In2Ga3Al2As7 (R3m)

The starting structure is that of AlAs (F-43m), with 3/7 of the Al replaced by Ga and 2/7 of the Al replaced by In in one ordered arrangement.

The geometry is from r2SCAN (our DFT code, 500 eV cutoff) under symmetry constraints. Single-point runs followed with the hybrid HSE06 (our DFT code).

Computing times, on virtual CPUs of a shared AMD EPYC server
Method | k-points | One run
r2SCAN (our DFT code) | 8×8×8 | 4.3 min on 4 CPUs
SCAN+rVV10 (VASP) | 8×8×8 | not given
HISS (our DFT code) | 4×4×4 | 78 s on 4 CPUs
HSE06 (our DFT code) | 4×4×4 | 85 s on 4 CPUs
One run is the wall time to compute the 14-atom cell from scratch, at fixed geometry with those k-points, plus any analysis of its bands, orbitals and charges, which differs between methods.

For the thermal conductivity, force constants were fitted to randomly displaced supercells, with k-meshes of their own, for the phonons' Boltzmann equation with three-phonon, four-phonon and isotope scattering. The crystal is perfect, ordered and at its 0 K volume, and conduction and scattering by electrons are left out. With r2SCAN or PBEsol, half of about 90 measured crystals came within a fifth and nine in ten within a factor of 2, not counting the softest and most anharmonic, for which no value is given. Where a gap was too narrow for Born charges, long-range dipole forces are left out, which in tests changed a value by up to about 10%. A random alloy can conduct several times less than an ordered one, and tens of times less if its masses differ widely. A learned potential lacks long-range dipole forces, and is typically 10 to 25% from DFT.

The crystal is trigonal (R3m). Its primitive cell in extended XYZ format, in Å:
14
Lattice="-2.0484 3.5479 0 2.0484 3.5479 0 -2.0484 -1.1826 -23.4863" pbc="T T T"
Al -2.048 3.548 -10.07
Al -2.048 1.183 -16.559
Ga 0 2.365 -3.58
Ga 0 4.73 -6.817
Ga 0 2.365 -13.304
As 0 2.365 -1.135
As 0 4.73 -4.361
As -2.048 3.548 -7.609
As 0 2.365 -10.842
As -2.048 1.183 -14.099
As -2.048 3.548 -17.328
As 0 2.365 -20.989
In -2.048 3.548 -0.125
In -2.048 3.548 -19.971

At 0 K, r2SCAN finds no imaginary vibration at the zone centre.

Method | Band gap (eV) | Formation energy (eV/atom) | Volume per atom (Å³) | Mean lattice thermal conductivity at 300 K (W/(m K))
r2SCAN | 0.47 | −0.463 | 24.38 | 16.9
HSE06 | 0.85 | n/a | n/a | n/a

In r2SCAN the valence edge is mainly As p; the conduction edge is mainly Ga s and As s. PBEsol in our DFT code disagrees on the band gap, giving 0.00 eV. Local-orbital vdW-DF-C09 in the program SIESTA disagrees on the band gap, giving 0.05 eV.